Relaxed structures: SrS

In SrS, every S atom was replaced by Se or Te. Each began in the structure of SrS, and the atoms and the lattice relaxed within its symmetry.

SrS (R3m), relaxed in HSE06 (VASP):
{"group": "R3m", "cell": {"a": 4.185, "c": 21.919}, "sites": [["S", "3a", 0, 0, 0.4167], ["S", "3a", 0, 0, 0.5857], ["Sr", "3a", 0, 0, 0], ["Sr", "3a", 0, 0, 0.1694]]}

SrS (R3m), relaxed in vdW-DF-cx (VASP):
{"group": "R3m", "cell": {"a": 4.147, "c": 21.791}, "sites": [["S", "3a", 0, 0, 0.4167], ["S", "3a", 0, 0, 0.5857], ["Sr", "3a", 0, 0, 0], ["Sr", "3a", 0, 0, 0.1693]]}

SrS (R3m), relaxed in rSCAN (VASP):
{"group": "R3m", "cell": {"a": 4.183, "c": 21.923}, "sites": [["S", "3a", 0, 0, 0.4143], ["S", "3a", 0, 0, 0.5834], ["Sr", "3a", 0, 0, 0.8307], ["Sr", "3a", 0, 0, 0]]}

SrS (R3m), relaxed in TM (VASP):
{"group": "R3m", "cell": {"a": 4.163, "c": 21.873}, "sites": [["S", "3a", 0, 0, 0.4167], ["S", "3a", 0, 0, 0.5857], ["Sr", "3a", 0, 0, 0.1693], ["Sr", "3a", 0, 0, 0]]}

SrS (R3m), relaxed in PBE0 (VASP):
{"group": "R3m", "cell": {"a": 4.18, "c": 21.913}, "sites": [["S", "3a", 0, 0, "5/12"], ["S", "3a", 0, 0, 0.5857], ["Sr", "3a", 0, 0, 0], ["Sr", "3a", 0, 0, 0.1693]]}

SrSe (R3m), relaxed in HSE06 (VASP):
{"group": "R3m", "cell": {"a": 4.347, "c": 22.783}, "sites": [["Se", "3a", 0, 0, 0.4143], ["Se", "3a", 0, 0, 0.5834], ["Sr", "3a", 0, 0, 0.8307], ["Sr", "3a", 0, 0, 0]]}

SrSe (R3m), relaxed in vdW-DF-cx (VASP):
{"group": "R3m", "cell": {"a": 4.308, "c": 22.664}, "sites": [["Se", "3a", 0, 0, 0.4166], ["Se", "3a", 0, 0, 0.5858], ["Sr", "3a", 0, 0, 0], ["Sr", "3a", 0, 0, 0.1693]]}

SrSe (R3m), relaxed in rSCAN (VASP):
{"group": "R3m", "cell": {"a": 4.349, "c": 22.802}, "sites": [["Se", "3a", 0, 0, 0.4142], ["Se", "3a", 0, 0, 0.5835], ["Sr", "3a", 0, 0, 0.8307], ["Sr", "3a", 0, 0, 0]]}

SrSe (R3m), relaxed in TM (VASP):
{"group": "R3m", "cell": {"a": 4.32, "c": 22.731}, "sites": [["Se", "3a", 0, 0, 0.4142], ["Se", "3a", 0, 0, 0.5834], ["Sr", "3a", 0, 0, 0], ["Sr", "3a", 0, 0, 0.8307]]}

SrSe (R3m), relaxed in PBE0 (VASP):
{"group": "R3m", "cell": {"a": 4.345, "c": 22.793}, "sites": [["Se", "3a", 0, 0, 0.4143], ["Se", "3a", 0, 0, 0.5834], ["Sr", "3a", 0, 0, 0.8307], ["Sr", "3a", 0, 0, 0]]}

SrTe (R3m), relaxed in HSE06 (VASP):
{"group": "R3m", "cell": {"a": 4.643, "c": 24.367}, "sites": [["Sr", "3a", 0, 0, 0.0001], ["Sr", "3a", 0, 0, 0.1692], ["Te", "3a", 0, 0, 0.4165], ["Te", "3a", 0, 0, 0.5859]]}

SrTe (R3m), relaxed in PBEsol (Quantum ESPRESSO):
{"group": "R3m", "cell": {"a": 4.578, "c": 24.075}, "sites": [["Sr", "3a", 0, 0, 0.8308], ["Sr", "3a", 0, 0, 0.9999], ["Te", "3a", 0, 0, 0.4141], ["Te", "3a", 0, 0, 0.5834]]}

SrTe (R3m), relaxed in r2SCAN (VASP):
{"group": "R3m", "cell": {"a": 4.652, "c": 24.436}, "sites": [["Sr", "3a", 0, 0, 0.8308], ["Sr", "3a", 0, 0, 0.9999], ["Te", "3a", 0, 0, 0.414], ["Te", "3a", 0, 0, 0.5836]]}

SrTe (R3m), relaxed in vdW-DF-cx (VASP):
{"group": "R3m", "cell": {"a": 4.591, "c": 24.211}, "sites": [["Sr", "3a", 0, 0, 0.8309], ["Sr", "3a", 0, 0, 0.9999], ["Te", "3a", 0, 0, 0.4141], ["Te", "3a", 0, 0, 0.5835]]}

SrTe (R3m), relaxed in rSCAN (VASP):
{"group": "R3m", "cell": {"a": 4.652, "c": 24.426}, "sites": [["Sr", "3a", 0, 0, 0.8308], ["Sr", "3a", 0, 0, 0.9999], ["Te", "3a", 0, 0, 0.414], ["Te", "3a", 0, 0, 0.5836]]}

SrTe (R3m), relaxed in TM (VASP):
{"group": "R3m", "cell": {"a": 4.603, "c": 24.286}, "sites": [["Sr", "3a", 0, 0, 0.8309], ["Sr", "3a", 0, 0, 0.9999], ["Te", "3a", 0, 0, 0.4141], ["Te", "3a", 0, 0, 0.5835]]}

SrTe (R3m), relaxed in PBE0 (VASP):
{"group": "R3m", "cell": {"a": 4.639, "c": 24.38}, "sites": [["Sr", "3a", 0, 0, 0.8309], ["Sr", "3a", 0, 0, 0.9999], ["Te", "3a", 0, 0, 0.4141], ["Te", "3a", 0, 0, 0.5835]]}

SrSe (R3m), held on the lattice of SrS, relaxed in HSE06 (VASP):
{"group": "R3m", "cell": {"a": 4.185, "c": 21.919}, "sites": [["Se", "3a", 0, 0, 0.4142], ["Se", "3a", 0, 0, 0.5833], ["Sr", "3a", 0, 0, 0.8308], ["Sr", "3a", 0, 0, 0]]}

SrSe (R3m), held on the lattice of SrS, relaxed in PBEsol (Quantum ESPRESSO):
{"group": "R3m", "cell": {"a": 4.133, "c": 21.674}, "sites": [["Se", "3a", 0, 0, 0.4167], ["Se", "3a", 0, 0, 0.5858], ["Sr", "3a", 0, 0, 0], ["Sr", "3a", 0, 0, 0.1692]]}

SrSe (R3m), held on the lattice of SrS, relaxed in r2SCAN (VASP):
{"group": "R3m", "cell": {"a": 4.188, "c": 21.956}, "sites": [["Se", "3a", 0, 0, 0.4141], ["Se", "3a", 0, 0, 0.5834], ["Sr", "3a", 0, 0, 0.8308], ["Sr", "3a", 0, 0, 0.9999]]}

SrSe (R3m), held on the lattice of SrS, relaxed in vdW-DF-cx (VASP):
{"group": "R3m", "cell": {"a": 4.147, "c": 21.792}, "sites": [["Se", "3a", 0, 0, 0.4142], ["Se", "3a", 0, 0, 0.5833], ["Sr", "3a", 0, 0, 0.8308], ["Sr", "3a", 0, 0, 0.9999]]}

SrSe (R3m), held on the lattice of SrS, relaxed in rSCAN (VASP):
{"group": "R3m", "cell": {"a": 4.183, "c": 21.923}, "sites": [["Se", "3a", 0, 0, 0.4166], ["Se", "3a", 0, 0, 0.5858], ["Sr", "3a", 0, 0, 0.0001], ["Sr", "3a", 0, 0, 0.1692]]}

SrSe (R3m), held on the lattice of SrS, relaxed in TM (VASP):
{"group": "R3m", "cell": {"a": 4.163, "c": 21.873}, "sites": [["Se", "3a", 0, 0, 0.4142], ["Se", "3a", 0, 0, 0.5834], ["Sr", "3a", 0, 0, 0.8308], ["Sr", "3a", 0, 0, 0]]}

SrSe (R3m), held on the lattice of SrS, relaxed in PBE0 (VASP):
{"group": "R3m", "cell": {"a": 4.18, "c": 21.913}, "sites": [["Se", "3a", 0, 0, 0.4167], ["Se", "3a", 0, 0, 0.5858], ["Sr", "3a", 0, 0, 0.0001], ["Sr", "3a", 0, 0, 0.1692]]}
